Trigonal PbSiF6 from first principles

The starting structure is that of GaF3 (R-3c), with Ga replaced by equal parts of Pb and Si in one ordered arrangement.

How was it computed?
The geometry is from LDA (Quantum ESPRESSO, 80 Ry cutoff) under symmetry constraints. Single-point runs followed with the hybrid HSE06@PBE (GPAW) and r2SCAN (VASP). Values from the machine-learned potential SevenNet-0 follow a separate relaxation.

Computing times, on virtual CPUs of a shared server
Method | k-points | One run
LDA (Quantum ESPRESSO) | 6×6×6 | 2.3 min on 2 CPUs
r2SCAN (VASP) | 6×6×6 | not given
HSE06@PBE (GPAW) | 3×3×3 | not given
SevenNet-0 | n/a | under 1 s on 1 CPU
One run is the wall time to compute the 8-atom cell from scratch, at fixed geometry with those k-points, plus any analysis of its bands, orbitals and charges, which differs between methods.

The HSE06@PBE k-mesh misses a band edge, which was reached by a step of 0.22 eV along the LDA bands. Spin-orbit coupling is left out of the properties listed below, though the crystal holds Pb.

Where are the atoms?
{"space_group": "R-3 (No. 148, hexagonal axes)", "abc_angstrom": [4.989, 4.989, 13.945], "angles": [90, 90, 120], "sites": [["F", "18f", 0.0945, 0.3657, 0.2364], ["Si", "3b", 0, 0, 0.5], ["Pb", "3a", 0, 0, 0]]}

Si has 6 F at 1.68 Å; Pb has 6 F at 2.46 Å.

What is known of its stability?
At 0 K, SevenNet-0 finds no imaginary vibration in a supercell of 64 atoms.

What does the calculation predict?
Property | Method and value
Band gap (eV) | LDA gives 5.59, HSE06@PBE gives 7.25, r2SCAN gives 6.29
Formation energy (eV/atom) | LDA gives −3.175, SevenNet-0 gives −2.874
Volume per atom (Å³) | LDA gives 12.52, SevenNet-0 gives 15.67
Bulk modulus (GPa) | SevenNet-0 gives 14
Harmonic-mean electron mass (m_e) | LDA gives 0.856

In LDA the gap is indirect; the valence edge is mainly F p and Pb s; the conduction edge is mainly Pb p.